Relaxed structures: ZrSSe

Sheets with different numbers of (100) layers were taken from layered ZrSSe, stacked as in the bulk. Indices refer to the conventional cell of the ordered crystal (P2/m). On the hexagonal axes of the simpler crystal in which S and Se aren't told apart, (100) is of the type {0001}. Each sheet stands free in vacuum, and its atoms and in-plane lattice relaxed.

ZrSSe (P2/m), relaxed in HSE06+D3 (VASP):
{"group": "P2/m", "cell": {"a": 6.186, "b": 3.718, "c": 6.428, "beta": 91.21}, "sites": [["S", "2m", 0.2264, 0, 0.6718], ["Se", "2n", 0.2592, 0.5, 0.1712], ["Zr", "1a", 0, 0, 0], ["Zr", "1f", 0, 0.5, 0.5]]}

ZrSSe (P2/m), relaxed in rVV10 (our DFT code):
{"group": "P2/m", "cell": {"a": 6.043, "b": 3.762, "c": 6.505, "beta": 91.3}, "sites": [["S", "2m", 0.2354, 0, 0.6721], ["Se", "2n", 0.2709, 0.5, 0.1718], ["Zr", "1a", 0, 0, 0], ["Zr", "1f", 0, 0.5, 0.5]]}

ZrSSe (P2/m), relaxed in r2SCAN+rVV10 (our DFT code):
{"group": "P2/m", "cell": {"a": 6.059, "b": 3.732, "c": 6.454, "beta": 91.13}, "sites": [["S", "2m", 0.2322, 0, 0.6715], ["Se", "2n", 0.265, 0.5, 0.171], ["Zr", "1a", 0, 0, 0], ["Zr", "1f", 0, 0.5, 0.5]]}

A sheet of ZrSSe (P2/m), 1 layer, relaxed in HSE06+D3 (VASP):
6
Lattice="3.7239 0 0 0 6.4398 0 0 0 16.2732" pbc="T T F"
Se 1.862 1.067 6.53
S 0 4.298 6.739
Zr 0 0 8.137
Zr 1.862 3.22 8.137
S 0 2.142 9.534
Se 1.862 5.373 9.743

A sheet of ZrSSe (P2/m), 1 layer, relaxed in rVV10 (our DFT code):
6
Lattice="3.7653 0 0 0 6.5123 0 0 0 16.2732" pbc="T T F"
Se 1.883 1.079 6.499
S 0 4.347 6.722
Zr 0 0 8.137
Zr 1.883 3.256 8.137
S 0 2.165 9.551
Se 1.883 5.433 9.774

A sheet of ZrSSe (P2/m), 1 layer, relaxed in r2SCAN+D3(BJ) (our DFT code):
6
Lattice="3.7364 0 0 0 6.4636 0 0 0 16.2732" pbc="T T F"
Se 1.868 1.071 6.53
S 0 4.314 6.737
Zr 0 0 8.137
Zr 1.868 3.232 8.137
S 0 2.149 9.536
Se 1.868 5.392 9.743

A sheet of ZrSSe (P2/m), 1 layer, relaxed in r2SCAN+rVV10 (our DFT code):
6
Lattice="3.7355 0 0 0 6.4618 0 0 0 16.2732" pbc="T T F"
Se 1.868 1.071 6.53
S 0 4.313 6.736
Zr 0 0 8.137
Zr 1.868 3.231 8.137
S 0 2.149 9.537
Se 1.868 5.391 9.743

A sheet of ZrSSe (P2/m), 2 layers, relaxed in HSE06+D3 (VASP):
12
Lattice="3.7207 0 0 0 6.4339 0 0 0 22.3143" pbc="T T F"
Se 1.86 1.076 6.432
S 0 4.303 6.641
Zr 0 0.01 8.04
Zr 1.86 3.226 8.039
S 0 2.149 9.44
Se 1.86 5.377 9.642
Se 1.86 1.189 12.672
S 0 4.416 12.875
Zr 0 0.122 14.274
Zr 1.86 3.339 14.275
S 0 2.263 15.673
Se 1.86 5.489 15.883

A sheet of ZrSSe (P2/m), 2 layers, relaxed in rVV10 (our DFT code):
12
Lattice="3.7629 0 0 0 6.5083 0 0 0 22.3143" pbc="T T F"
Se 1.881 1.084 6.488
S 0 4.347 6.714
Zr 0 0.005 8.13
Zr 1.881 3.257 8.127
S 0 2.168 9.552
Se 1.881 5.433 9.763
Se 1.881 1.209 12.551
S 0 4.473 12.763
Zr 0 0.128 14.185
Zr 1.881 3.385 14.188
S 0 2.295 15.6
Se 1.881 5.557 15.826

A sheet of ZrSSe (P2/m), 2 layers, relaxed in r2SCAN+D3(BJ) (our DFT code):
12
Lattice="3.7323 0 0 0 6.4562 0 0 0 22.3143" pbc="T T F"
Se 1.866 1.079 6.517
S 0 4.316 6.726
Zr 0 0.008 8.127
Zr 1.866 3.235 8.125
S 0 2.155 9.531
Se 1.866 5.393 9.728
Se 1.866 1.196 12.586
S 0 4.433 12.784
Zr 0 0.124 14.187
Zr 1.866 3.353 14.189
S 0 2.273 15.588
Se 1.866 5.51 15.797

A sheet of ZrSSe (P2/m), 2 layers, relaxed in r2SCAN+rVV10 (our DFT code):
12
Lattice="3.7334 0 0 0 6.4577 0 0 0 22.3143" pbc="T T F"
Se 1.867 1.079 6.511
S 0 4.317 6.719
Zr 0 0.009 8.121
Zr 1.867 3.236 8.118
S 0 2.156 9.526
Se 1.867 5.394 9.724
Se 1.867 1.196 12.591
S 0 4.434 12.788
Zr 0 0.123 14.193
Zr 1.867 3.354 14.196
S 0 2.273 15.595
Se 1.867 5.511 15.803

A sheet of ZrSSe (P2/m), 3 layers, relaxed in HSE06+D3 (VASP):
18
Lattice="3.72 0 0 0 6.4324 0 0 0 28.3554" pbc="T T F"
Se 1.86 1.07 6.344
S 0 4.296 6.553
Zr 0 0.004 7.953
Zr 1.86 3.22 7.951
S 0 2.143 9.352
Se 1.86 5.37 9.555
Se 1.86 1.199 12.575
S 0 4.424 12.778
Zr 0 0.132 14.178
Zr 1.86 3.348 14.178
S 0 2.272 15.577
Se 1.86 5.497 15.781
Se 1.86 1.326 18.801
S 0 4.552 19.003
Zr 0 0.259 20.403
Zr 1.86 3.476 20.404
S 0 2.4 21.802
Se 1.86 5.625 22.012

A sheet of ZrSSe (P2/m), 3 layers, relaxed in rVV10 (our DFT code):
18
Lattice="3.7626 0 0 0 6.5084 0 0 0 28.3554" pbc="T T F"
Se 1.881 1.091 6.497
S 0 4.354 6.723
Zr 0 0.012 8.139
Zr 1.881 3.264 8.135
S 0 2.175 9.561
Se 1.881 5.44 9.772
Se 1.881 1.215 12.542
S 0 4.476 12.756
Zr 0 0.133 14.178
Zr 1.881 3.387 14.178
S 0 2.299 15.6
Se 1.881 5.56 15.813
Se 1.881 1.335 18.583
S 0 4.6 18.795
Zr 0 0.254 20.217
Zr 1.881 3.511 20.22
S 0 2.421 21.633
Se 1.881 5.684 21.858

A sheet of ZrSSe (P2/m), 3 layers, relaxed in r2SCAN+D3(BJ) (our DFT code):
18
Lattice="3.731 0 0 0 6.4532 0 0 0 28.3554" pbc="T T F"
Se 1.866 1.083 6.517
S 0 4.319 6.726
Zr 0 0.014 8.127
Zr 1.866 3.239 8.125
S 0 2.16 9.531
Se 1.866 5.395 9.729
Se 1.866 1.204 12.575
S 0 4.438 12.774
Zr 0 0.132 14.178
Zr 1.866 3.359 14.178
S 0 2.28 15.581
Se 1.866 5.514 15.78
Se 1.866 1.322 18.626
S 0 4.558 18.824
Zr 0 0.251 20.228
Zr 1.866 3.479 20.23
S 0 2.399 21.63
Se 1.866 5.634 21.839

A sheet of ZrSSe (P2/m), 3 layers, relaxed in r2SCAN+rVV10 (our DFT code):
18
Lattice="3.7328 0 0 0 6.4563 0 0 0 28.3554" pbc="T T F"
Se 1.866 1.08 6.501
S 0 4.318 6.709
Zr 0 0.01 8.111
Zr 1.866 3.236 8.108
S 0 2.157 9.516
Se 1.866 5.394 9.714
Se 1.866 1.204 12.573
S 0 4.44 12.772
Zr 0 0.132 14.178
Zr 1.866 3.36 14.178
S 0 2.281 15.584
Se 1.866 5.516 15.783
Se 1.866 1.326 18.641
S 0 4.564 18.839
Zr 0 0.254 20.245
Zr 1.866 3.484 20.248
S 0 2.403 21.647
Se 1.866 5.641 21.855

A sheet of ZrSSe (P2/m), 4 layers, relaxed in HSE06+D3 (VASP):
24
Lattice="3.7204 0 0 0 6.4319 0 0 0 34.3965" pbc="T T F"
Se 1.86 1.058 6.424
S 0 4.283 6.634
Zr 1.86 3.207 8.031
Zr 0 6.424 8.032
S 0 2.131 9.43
Se 1.86 5.357 9.631
Se 1.86 1.195 12.551
S 0 4.419 12.754
Zr 0 0.128 14.15
Zr 1.86 3.344 14.152
S 0 2.268 15.548
Se 1.86 5.493 15.749
Se 1.86 1.334 18.647
S 0 4.559 18.848
Zr 0 0.267 20.246
Zr 1.86 3.483 20.245
S 0 2.408 21.642
Se 1.86 5.632 21.845
Se 1.86 1.47 24.765
S 0 4.696 24.966
Zr 0 0.403 26.365
Zr 1.86 3.62 26.366
S 0 2.544 27.763
Se 1.86 5.769 27.973

A sheet of ZrSSe (P2/m), 4 layers, relaxed in rVV10 (our DFT code):
24
Lattice="3.7621 0 0 0 6.5068 0 0 0 34.3965" pbc="T T F"
Se 1.881 1.093 6.486
S 0 4.355 6.712
Zr 0 0.014 8.128
Zr 1.881 3.266 8.124
S 0 2.177 9.55
Se 1.881 5.441 9.762
Se 1.881 1.22 12.541
S 0 4.481 12.754
Zr 0 0.14 14.177
Zr 1.881 3.393 14.176
S 0 2.305 15.599
Se 1.881 5.565 15.813
Se 1.881 1.342 18.584
S 0 4.602 18.798
Zr 0 0.26 20.22
Zr 1.881 3.514 20.22
S 0 2.426 21.642
Se 1.881 5.686 21.856
Se 1.881 1.466 24.635
S 0 4.729 24.847
Zr 0 0.385 26.269
Zr 1.881 3.641 26.272
S 0 2.551 27.685
Se 1.881 5.813 27.91

A sheet of ZrSSe (P2/m), 4 layers, relaxed in r2SCAN+D3(BJ) (our DFT code):
24
Lattice="3.7305 0 0 0 6.4513 0 0 0 34.3965" pbc="T T F"
Se 1.865 1.07 6.509
S 0 4.305 6.718
Zr 0 0 8.12
Zr 1.865 3.224 8.117
S 0 2.146 9.524
Se 1.865 5.381 9.722
Se 1.865 1.202 12.57
S 0 4.435 12.769
Zr 0 0.131 14.173
Zr 1.865 3.357 14.173
S 0 2.278 15.577
Se 1.865 5.511 15.776
Se 1.865 1.336 18.62
S 0 4.569 18.82
Zr 0 0.265 20.223
Zr 1.865 3.491 20.223
S 0 2.413 21.627
Se 1.865 5.645 21.827
Se 1.865 1.466 24.675
S 0 4.701 24.872
Zr 0 0.396 26.277
Zr 1.865 3.623 26.279
S 0 2.543 27.679
Se 1.865 5.777 27.888

A sheet of ZrSSe (P2/m), 4 layers, relaxed in r2SCAN+rVV10 (our DFT code):
24
Lattice="3.7326 0 0 0 6.4555 0 0 0 34.3965" pbc="T T F"
Se 1.866 1.071 6.481
S 0 4.308 6.689
Zr 0 0.001 8.091
Zr 1.866 3.227 8.088
S 0 2.148 9.497
Se 1.866 5.385 9.695
Se 1.866 1.203 12.558
S 0 4.438 12.757
Zr 0 0.131 14.164
Zr 1.866 3.359 14.163
S 0 2.28 15.57
Se 1.866 5.515 15.77
Se 1.866 1.337 18.627
S 0 4.572 18.827
Zr 0 0.265 20.233
Zr 1.866 3.493 20.233
S 0 2.414 21.639
Se 1.866 5.649 21.839
Se 1.866 1.467 24.701
S 0 4.704 24.9
Zr 0 0.396 26.305
Zr 1.866 3.625 26.308
S 0 2.544 27.708
Se 1.866 5.781 27.916
